SrGeBr2I2 (P2/m)

This crystal was derived from PbGeBr2I2 (P2/m; itself made from PbI2 by substitution) by replacing Pb by Sr.

We optimised the atoms and lattice with plane-wave rVV10 in our DFT code, keeping the symmetry. We then ran the hybrid HSE06@PBE (GPAW) on the result. For comparison we relaxed it with r2SCAN+rVV10 (our DFT code).

Computing times, on virtual CPUs of a shared Intel Xeon (Granite Rapids) server
Method | k-points | One run
rVV10 (our DFT code) | 4×6×3 | 27 s on 1 CPU
r2SCAN+rVV10 (our DFT code) | 4×6×3 | 54 s on 1 CPU
HSE06@PBE (GPAW) | 2×3×2 | not given
One run is the wall time to compute the 6-atom cell from scratch, at fixed geometry with those k-points, plus any analysis of its bands, orbitals and charges, which differs between methods.

A machine-learned potential finds that this structure, once disturbed, distorts and gains at least 6 meV per atom. Spin-orbit coupling is left out of the properties listed below, though the crystal holds I. The formation energy's elemental references include the Br2 molecule and the I2 molecule. The geometry comes from the rVV10 functional, which tends to make lattice constants too large, by up to about 3%.

Property | rVV10 | HSE06@PBE | r2SCAN+rVV10
Band gap (eV) | 1.89 | 2.72 | 2.20
Formation energy (eV/atom) | −1.476 | n/a | −1.481
Volume per atom (Å³) | 36.81 | n/a | 36.49
Bulk modulus (GPa) | 18 | n/a | 15
Harmonic-mean electron mass (m_e) | 0.646 | n/a | 0.588
Harmonic-mean hole mass (m_e) | 0.52 | n/a | 0.60

In rVV10 the gap is indirect; the valence edge is mainly I p; the conduction edge is mainly Ge p.

At 0 K, rVV10 finds it unstable, with imaginary vibration at the zone centre (down to 55i cm⁻¹).

The crystal is monoclinic (P2/m). Its primitive cell in extended XYZ format, in Å:
6
Lattice="6.5724 0 -0.0302 0 4.3921 0 -0.0314 0 7.6519" pbc="T T T"
Ge -0.016 2.196 3.826
Br 1.503 0 5.006
Br 5.038 0 2.616
I 1.922 2.196 1.464
I 4.619 2.196 6.158
Sr 0 0 0